Crystal record: Mg2RuO4 (Cmce)

Mg2RuO4 was modelled from Ca2RuO4 (Cmce) by replacing Ca by Mg.

How was it computed?
The geometry is from PBEsol (VASP, 520 eV cutoff) under symmetry constraints. Single-point runs followed with SCAN (VASP). Values from the machine-learned potential SevenNet-0 follow a separate relaxation.

Computing times, on virtual CPUs of a shared server
Method | k-points | Work | Runs | Total CPU time
PBEsol (VASP) | 7×7×6 | 5 cells of 14 atoms, relaxed | 47 | 12 h
SCAN (VASP) | 7×7×6 | 2 cells of 14 atoms, fixed geometry | 7 | 3.2 h
SevenNet-0 | n/a | 5 cells of 14 atoms, relaxed, some with phonons | 55 | 0.5 min
This crystal was computed as one of a series. A total includes any relaxation, mostly from another method's geometry, and further runs for band edges, spin states, other properties or references, whose cells and meshes can differ.

A machine-learned potential finds that this structure, once disturbed, distorts and gains at least 157 meV per atom. PBEsol often misses the gap of magnetic compounds like this one. The density of states is a broadened average over interpolated bands, and can be 20% or more from the value at the Fermi level itself. Bulk Mg2RuO4 was computed with parallel spins. At its relaxed geometry under PBEsol, one antiparallel start ends within 15 meV per magnetic atom, so the true order is left open. A review of the runs doubts the spin moment per atom, density of states and formation energy from SCAN (VASP), as the run may have ended in a false, metastable or unconverged electronic or spin state.

What does the calculation predict?
Property | Method and value
Formation energy (eV/atom) | PBEsol gives −1.773, SevenNet-0 gives −1.710
Spin moment per atom (μB) | PBEsol gives 0.28, SCAN gives 0.02
Volume per atom (Å³) | PBEsol gives 10.88, SevenNet-0 gives 11.47
Density of states within 0.4 eV of E_F (states/eV per atom) | PBEsol gives 0.46, SCAN gives 0.73

It has no band gap in PBEsol, and the states at the Fermi level are mainly Ru d and O p.

What is known of its stability?
At 0 K, SevenNet-0 finds it unstable, with imaginary vibration at the zone centre (down to 260i cm⁻¹).

Where are the atoms?
data_Mg2RuO4
_symmetry_space_group_name_H-M 'Cmce'
_symmetry_Int_Tables_number 64
_cell_length_a 11.164
_cell_length_b 5.225
_cell_length_c 5.225
_cell_angle_alpha 90
_cell_angle_beta 90
_cell_angle_gamma 90
loop_
_atom_site_label
_atom_site_fract_x
_atom_site_fract_y
_atom_site_fract_z
O1 0.1763 0 0
O2 0 0.1644 0.3356
Mg1 0.3483 0 0
Ru1 0 0 0